Relaxed structures: SiC

The amount of Br in SiC was varied, by putting it in place of one C atom (site 3 of 4) in cells of 64 and 16 atoms. In each cell the atoms and the lattice relaxed.

SiC (P63mc), relaxed in rMS-RPBEl (VASP):
{"group": "P6_3mc", "cell": {"a": 3.096, "c": 20.246}, "sites": [["C", "2a", 0, 0, 0.0939], ["C", "2b", "1/3", "2/3", 0.2187], ["C", "2b", "1/3", "2/3", 0.4689], ["C", "2b", "1/3", "2/3", 0.8441], ["Si", "2a", 0, 0, 0.0001], ["Si", "2b", "1/3", "2/3", 0.125], ["Si", "2b", "1/3", "2/3", 0.3752], ["Si", "2b", "1/3", "2/3", 0.7501]]}

Br substituting for C (site 3 of 4) in SiC (P63mc), 3.12% Br, relaxed in r2SCAN (our DFT code):
{"group": "P3m1", "cell": {"a": 6.207, "c": 20.293}, "sites": [["Br", "1a", 0, 0, 0.4677], ["C", "1a", 0, 0, 0.2181], ["C", "1a", 0, 0, 0.8451], ["C", "1b", "1/3", "2/3", 0.093], ["C", "1b", "1/3", "2/3", 0.5945], ["C", "1c", "2/3", "1/3", 0.3425], ["C", "1c", "2/3", "1/3", 0.7227], ["C", "1c", "2/3", "1/3", 0.9693], ["C", "3d", 0.0005, 0.5002, 0.8456], ["C", "3d", 0.0093, 0.5047, 0.4668], ["C", "3d", 0.1666, 0.3332, 0.9692], ["C", "3d", 0.1671, 0.3342, 0.7207], ["C", "3d", 0.1696, 0.3392, 0.34], ["C", "3d", 0.3325, 0.1662, 0.5989], ["C", "3d", 0.3329, 0.1665, 0.093], ["C", "3d", 0.5008, 0.0015, 0.2162], ["Si", "1a", 0, 0, 0.1229], ["Si", "1a", 0, 0, 0.3509], ["Si", "1a", 0, 0, 0.7519], ["Si", "1b", "1/3", "2/3", 0.5009], ["Si", "1b", "1/3", "2/3", 0.9997], ["Si", "1c", "2/3", "1/3", 0.2472], ["Si", "1c", "2/3", "1/3", 0.6311], ["Si", "1c", "2/3", "1/3", 0.8763], ["Si", "3d", 0.0003, 0.5002, 0.7526], ["Si", "3d", 0.1666, 0.3333, 0.8763], ["Si", "3d", 0.1677, 0.3354, 0.6279], ["Si", "3d", 0.1696, 0.3392, 0.2451], ["Si", "3d", 0.333, 0.1665, 0.9997], ["Si", "3d", 0.4173, 0.2087, 0.5105], ["Si", "3d", 0.5003, 0.0006, 0.1224], ["Si", "3d", 0.5008, 0.0016, 0.3733]]}

Br substituting for C (site 3 of 4) in SiC (P63mc), 3.12% Br, relaxed in PBEsol (our DFT code):
{"group": "P3m1", "cell": {"a": 6.207, "c": 20.285}, "sites": [["Br", "1a", 0, 0, 0.467], ["C", "1a", 0, 0, 0.2185], ["C", "1a", 0, 0, 0.8452], ["C", "1b", "1/3", "2/3", 0.0931], ["C", "1b", "1/3", "2/3", 0.5945], ["C", "1c", "2/3", "1/3", 0.3424], ["C", "1c", "2/3", "1/3", 0.7228], ["C", "1c", "2/3", "1/3", 0.9694], ["C", "3d", 0.0005, 0.5002, 0.8457], ["C", "3d", 0.0093, 0.5047, 0.4667], ["C", "3d", 0.1666, 0.3332, 0.9693], ["C", "3d", 0.1671, 0.3342, 0.7208], ["C", "3d", 0.17, 0.34, 0.3399], ["C", "3d", 0.3323, 0.1661, 0.599], ["C", "3d", 0.3328, 0.1664, 0.0931], ["C", "3d", 0.5009, 0.0018, 0.2161], ["Si", "1a", 0, 0, 0.1231], ["Si", "1a", 0, 0, 0.3498], ["Si", "1a", 0, 0, 0.7519], ["Si", "1b", "1/3", "2/3", 0.5009], ["Si", "1b", "1/3", "2/3", 0.9997], ["Si", "1c", "2/3", "1/3", 0.2473], ["Si", "1c", "2/3", "1/3", 0.6311], ["Si", "1c", "2/3", "1/3", 0.8763], ["Si", "3d", 0.0004, 0.5002, 0.7526], ["Si", "3d", 0.1666, 0.3332, 0.8764], ["Si", "3d", 0.1678, 0.3356, 0.628], ["Si", "3d", 0.1699, 0.3398, 0.245], ["Si", "3d", 0.3329, 0.1665, 0.9998], ["Si", "3d", 0.4159, 0.208, 0.5104], ["Si", "3d", 0.5003, 0.0006, 0.1224], ["Si", "3d", 0.5008, 0.0016, 0.3732]]}

Br substituting for C (site 3 of 4) in SiC (P63mc), 3.12% Br, relaxed in rMS-RPBEl (VASP):
{"group": "P3m1", "cell": {"a": 6.241, "c": 20.396}, "sites": [["Br", "1a", 0, 0, 0.4673], ["C", "1a", 0, 0, 0.2184], ["C", "1a", 0, 0, 0.8452], ["C", "1b", "1/3", "2/3", 0.0931], ["C", "1b", "1/3", "2/3", 0.5944], ["C", "1c", "2/3", "1/3", 0.3425], ["C", "1c", "2/3", "1/3", 0.7227], ["C", "1c", "2/3", "1/3", 0.9694], ["C", "3d", 0.0005, 0.5003, 0.8456], ["C", "3d", 0.0097, 0.5048, 0.4667], ["C", "3d", 0.1666, 0.3332, 0.9693], ["C", "3d", 0.1671, 0.3342, 0.7207], ["C", "3d", 0.1699, 0.3399, 0.34], ["C", "3d", 0.3322, 0.1661, 0.5989], ["C", "3d", 0.3329, 0.1664, 0.0931], ["C", "3d", 0.5008, 0.0017, 0.2162], ["Si", "1a", 0, 0, 0.1231], ["Si", "1a", 0, 0, 0.3501], ["Si", "1a", 0, 0, 0.7519], ["Si", "1b", "1/3", "2/3", 0.5008], ["Si", "1b", "1/3", "2/3", 0.9998], ["Si", "1c", "2/3", "1/3", 0.2472], ["Si", "1c", "2/3", "1/3", 0.631], ["Si", "1c", "2/3", "1/3", 0.8764], ["Si", "3d", 0.0003, 0.5002, 0.7526], ["Si", "3d", 0.1666, 0.3333, 0.8764], ["Si", "3d", 0.1678, 0.3355, 0.6279], ["Si", "3d", 0.1697, 0.3395, 0.2451], ["Si", "3d", 0.333, 0.1665, 0.9998], ["Si", "3d", 0.417, 0.2085, 0.5104], ["Si", "3d", 0.5002, 0.0005, 0.1225], ["Si", "3d", 0.5008, 0.0016, 0.3732]]}

Br substituting for C (site 3 of 4) in SiC (P63mc), 12.5% Br, relaxed in r2SCAN (our DFT code):
16
Lattice="3.0948 0 0 -1.5474 2.6802 0 0 0 23.2586" pbc="T T T"
C 0 0 1.827
Si 0 1.787 2.443
C 0 1.787 4.34
Si 1.547 0.893 4.961
C 1.547 0.893 6.865
Si 0 1.787 7.47
Br 0 1.787 9.665
Si 0 0 13.126
C 0 0 15.027
Si 1.547 0.893 15.641
C 1.547 0.893 17.539
Si 0 1.787 18.16
C 0 1.787 20.062
Si 1.547 0.893 20.675
C 1.547 0.893 22.572
Si 0 0 23.188

Br substituting for C (site 3 of 4) in SiC (P63mc), 12.5% Br, relaxed in PBEsol (our DFT code):
16
Lattice="3.0906 0 0 -1.5453 2.6766 0 0 0 22.9746" pbc="T T T"
C 0 0 1.832
Si 0 1.784 2.446
C 0 1.784 4.344
Si 1.545 0.892 4.964
C 1.545 0.892 6.869
Si 0 1.784 7.473
Br 0 1.784 9.677
Si 0 0 12.846
C 0 0 14.746
Si 1.545 0.892 15.361
C 1.545 0.892 17.26
Si 0 1.784 17.88
C 0 1.784 19.781
Si 1.545 0.892 20.395
C 1.545 0.892 22.292
Si 0 0 22.908

Br substituting for C (site 3 of 4) in SiC (P63mc), 12.5% Br, relaxed in MS2 (GPAW):
16
Lattice="3.0987 0 0 -1.5493 2.6835 0 0 0 23.2566" pbc="T T T"
C 0 0 1.829
Si 0 1.789 2.444
C 0 1.789 4.343
Si 1.549 0.895 4.965
C 1.549 0.895 6.873
Si 0 1.789 7.479
Br 0 1.789 9.678
Si 0 0 13.114
C 0 0 15.016
Si 1.549 0.895 15.631
C 1.549 0.895 17.531
Si 0 1.789 18.152
C 0 1.789 20.057
Si 1.549 0.895 20.671
C 1.549 0.895 22.57
Si 0 0 23.186
